Relaxed structures: Cu3Sn

The amount of Pb in Cu3Sn was varied, by putting it in place of one Sn atom in cells of 24 and 16 atoms. In each cell the atoms and the lattice relaxed.

Cu3Sn (P63/mmc), relaxed in WC (SIESTA):
{"group": "P6_3/mmc", "cell": {"a": 5.529, "c": 4.241}, "sites": [["Cu", "6h", 0.1539, 0.3077, 0.75], ["Sn", "2c", "1/3", "2/3", 0.25]]}

Pb substituting for Sn in Cu3Sn (P63/mmc), 16.7% Pb, relaxed in r2SCAN (VASP):
{"group": "R32", "cell": {"a": 9.607, "c": 12.844}, "sites": [["Cu", "9d", 0, 0.8291, 0], ["Cu", "9e", 0, 0.508, 0.5], ["Cu", "18f", 0.0036, 0.8169, 0.668], ["Cu", "18f", 0.0053, 0.5159, 0.8325], ["Pb", "3b", 0, 0, 0.5], ["Sn", "6c", 0, 0, 0.1701], ["Sn", "9d", 0, 0.3363, 0]]}

Pb substituting for Sn in Cu3Sn (P63/mmc), 16.7% Pb, relaxed in PBEsol (VASP):
{"group": "R32", "cell": {"a": 9.552, "c": 12.787}, "sites": [["Cu", "9d", 0, 0.8295, 0], ["Cu", "9e", 0, 0.5079, 0.5], ["Cu", "18f", 0.0034, 0.8174, 0.668], ["Cu", "18f", 0.0052, 0.5154, 0.8324], ["Pb", "3b", 0, 0, 0.5], ["Sn", "6c", 0, 0, 0.1701], ["Sn", "9d", 0, 0.3363, 0]]}

Pb substituting for Sn in Cu3Sn (P63/mmc), 16.7% Pb, relaxed in WC (SIESTA):
{"group": "R32", "cell": {"a": 9.635, "c": 12.741}, "sites": [["Cu", "9d", 0, 0.8296, 0], ["Cu", "9e", 0, 0.5097, 0.5], ["Cu", "18f", 0.0041, 0.8146, 0.6677], ["Cu", "18f", 0.0054, 0.5178, 0.8324], ["Pb", "3b", 0, 0, 0.5], ["Sn", "6c", 0, 0, 0.1715], ["Sn", "9d", 0, 0.3367, 0]]}

Pb substituting for Sn in Cu3Sn (P63/mmc), 25% Pb, relaxed in r2SCAN (VASP):
{"group": "P-6m2", "cell": {"a": 5.59, "c": 8.5}, "sites": [["Cu", "3j", 0.5136, 0.0271, 0], ["Cu", "3k", 0.511, 0.022, 0.5], ["Cu", "6n", 0.3638, 0.1819, 0.2537], ["Pb", "1a", 0, 0, 0], ["Sn", "1b", 0, 0, 0.5], ["Sn", "2h", "1/3", "2/3", 0.2484]]}

Pb substituting for Sn in Cu3Sn (P63/mmc), 25% Pb, relaxed in PBEsol (VASP):
{"group": "P-6m2", "cell": {"a": 5.554, "c": 8.463}, "sites": [["Cu", "3j", 0.513, 0.026, 0], ["Cu", "3k", 0.5105, 0.0211, 0.5], ["Cu", "6n", 0.3624, 0.1812, 0.2536], ["Pb", "1a", 0, 0, 0], ["Sn", "1b", 0, 0, 0.5], ["Sn", "2h", "1/3", "2/3", 0.2485]]}

Pb substituting for Sn in Cu3Sn (P63/mmc), 25% Pb, relaxed in WC (SIESTA):
{"group": "P-6m2", "cell": {"a": 5.589, "c": 8.472}, "sites": [["Cu", "3j", 0.5148, 0.0296, 0], ["Cu", "3k", 0.5123, 0.0247, 0.5], ["Cu", "6n", 0.3656, 0.1828, 0.2538], ["Pb", "1a", 0, 0, 0], ["Sn", "1b", 0, 0, 0.5], ["Sn", "2h", "1/3", "2/3", 0.2486]]}
